Relaxed structures: Lu2CoAl8

Shear strain was applied to Lu2CoAl8 between [100] and [001]. The strain is the decrease of the right angle between them, in hundredths of a radian. Indices refer to the conventional cell of the ordered crystal (Cmmm). On the tetragonal axes of the simpler crystal in which Al and Co aren't told apart, [001] is of the type <001> and [100] is of the type <110>. Only the atoms relaxed in the strained cells.

Lu2CoAl8 (P4/mmm), +0.75% shear strain between [100] and [001], relaxed in PBEsol (VASP):
{"group": "C2/m", "cell": {"a": 5.851, "b": 5.852, "c": 10.939, "beta": 90.43}, "sites": [["Al", "4f", 0.25, 0.25, 0.5], ["Al", "4i", 0.0001, 0.5, 0.3069], ["Al", "8j", 0.2496, 0.2503, 0.1177], ["Co", "2a", 0, 0, 0], ["Lu", "4i", 0.0001, 0, 0.3076]]}

Lu2CoAl8 (P4/mmm), +1.5% shear strain between [100] and [001], relaxed in PBEsol (VASP):
{"group": "C2/m", "cell": {"a": 5.852, "b": 5.852, "c": 10.94, "beta": 90.86}, "sites": [["Al", "4f", 0.25, 0.25, 0.5], ["Al", "4i", 0.0002, 0.5, 0.3068], ["Al", "8j", 0.2492, 0.2507, 0.1177], ["Co", "2a", 0, 0, 0], ["Lu", "4i", 0.0002, 0, 0.3076]]}

Lu2CoAl8 (P4/mmm), +2.25% shear strain between [100] and [001], relaxed in PBEsol (VASP):
{"group": "C2/m", "cell": {"a": 5.852, "b": 5.852, "c": 10.94, "beta": 91.29}, "sites": [["Al", "4f", 0.25, 0.25, 0.5], ["Al", "4i", 0.0003, 0.5, 0.3068], ["Al", "8j", 0.2489, 0.251, 0.1177], ["Co", "2a", 0, 0, 0], ["Lu", "4i", 0.0004, 0, 0.3075]]}
